Crystal record: Rb3KF4 (Pm-3m)

This crystal was derived from KF (Fm-3m) by replacing 75% of the K by Rb in an ordered pattern.

Structure relaxed by PBEsol in the program Quantum ESPRESSO. Relaxed separately: the machine-learned potential PET-OMAD-S and rSCAN (GPAW).

Computing times, on virtual CPUs of a shared server
Method | k-points | One run
PBEsol (Quantum ESPRESSO) | 5×5×5 | 2.2 min on 1 CPU
rSCAN (GPAW) | 5×5×5 | not given
PET-OMAD-S | n/a | under 1 s on 1 CPU
One run is the wall time to compute the 8-atom cell from scratch, at fixed geometry with those k-points, plus any analysis of its bands, orbitals and charges, which differs between methods.

The thermal expansion is from quasi-harmonic theory to first order, for the perfect crystal. Against 85 measured crystals, PBEsol's mean coefficient was typically 8% off in insulators and 12% in metals, mostly too low, and one time in ten a quarter off or more. The phonons were computed in supercells, with k-meshes of their own. The learned potential's expansion is only a rough guide: typically 10% off PBEsol's, and at times a third or more.

The crystal is cubic, Pm-3m (No. 221), with a = 5.540 Å. Its sites are F 3c (0, 1/2, 1/2), 1a (0, 0, 0); Rb 3d (0, 0, 1/2); K 1b (1/2, 1/2, 1/2).

Property | Method and value
Band gap (eV) | PBEsol gives 5.64, rSCAN gives 6.37
Formation energy (eV/atom) | PBEsol gives −2.677, rSCAN gives −2.849
Volume per atom (Å³) | PBEsol gives 21.25, PET-OMAD-S gives 21.38, rSCAN gives 21.29
Mean linear thermal expansion coefficient at 300 K (10⁻⁶/K) | PBEsol gives 36.2, PET-OMAD-S gives 32.4

In PBEsol the gap is direct in this ordered cell; the valence edge is mainly F p.

At 0 K, PBEsol finds no imaginary vibration at the zone centre. Its PBEsol energy of mixing from KF and RbF in the Fm-3m structure is +9 meV/atom.